Relaxed structures: Ga2SiO5

Biaxial strain was applied to Ga2SiO5 in the (010) plane. Positive strain is tensile. Indices refer to the conventional cell of the ordered crystal (Pnnm). The atoms and the rest of the lattice relaxed, so that the only stress is the imposed one.

Ga2SiO5 (Pnnm), -0.5% biaxial strain in the (010) plane, relaxed in PBE (VASP):
{"group": "Pnnm", "cell": {"a": 8.063, "b": 8.271, "c": 5.793}, "sites": [["Ga", "4e", 0, 0, 0.2422], ["Ga", "4g", 0.1313, 0.6407, 0], ["O", "4g", 0.0771, 0.8612, 0.5], ["O", "4g", 0.082, 0.8658, 0], ["O", "4g", 0.106, 0.3987, 0], ["O", "8h", 0.2318, 0.1396, 0.2315], ["Si", "4g", 0.247, 0.255, 0]]}

Ga2SiO5 (Pnnm), +0.5% biaxial strain in the (010) plane, relaxed in PBE (VASP):
{"group": "Pnnm", "cell": {"a": 8.144, "b": 8.203, "c": 5.851}, "sites": [["Ga", "4e", 0, 0, 0.2424], ["Ga", "4g", 0.1324, 0.64, 0], ["O", "4g", 0.0787, 0.8619, 0.5], ["O", "4g", 0.0808, 0.8657, 0], ["O", "4g", 0.1058, 0.3989, 0], ["O", "8h", 0.2316, 0.1401, 0.2314], ["Si", "4g", 0.2467, 0.2548, 0]]}

Ga2SiO5 (Pnnm), +1% biaxial strain in the (010) plane, relaxed in PBE (VASP):
{"group": "Pnnm", "cell": {"a": 8.17, "b": 8.185, "c": 5.88}, "sites": [["Ga", "4e", 0, 0, 0.2425], ["Ga", "4g", 0.1397, 0.367, 0.5], ["O", "4g", 0.101, 0.6058, 0.5], ["O", "4g", 0.1343, 0.9197, 0], ["O", "4g", 0.1378, 0.9206, 0.5], ["O", "8h", 0.1403, 0.2314, 0.2313], ["Si", "4g", 0.2453, 0.7466, 0.5]]}

Ga2SiO5 (Pnnm), +1% biaxial strain in the (010) plane, other dimensions held, relaxed in PBE (VASP):
{"group": "Pnnm", "cell": {"a": 8.185, "b": 8.237, "c": 5.88}, "sites": [["Ga", "4e", 0, 0, 0.2422], ["Ga", "4g", 0.1321, 0.6403, 0], ["O", "4g", 0.0793, 0.8657, 0], ["O", "4g", 0.0799, 0.8638, 0.5], ["O", "4g", 0.1057, 0.3992, 0], ["O", "8h", 0.2324, 0.1416, 0.2311], ["Si", "4g", 0.2467, 0.2558, 0]]}
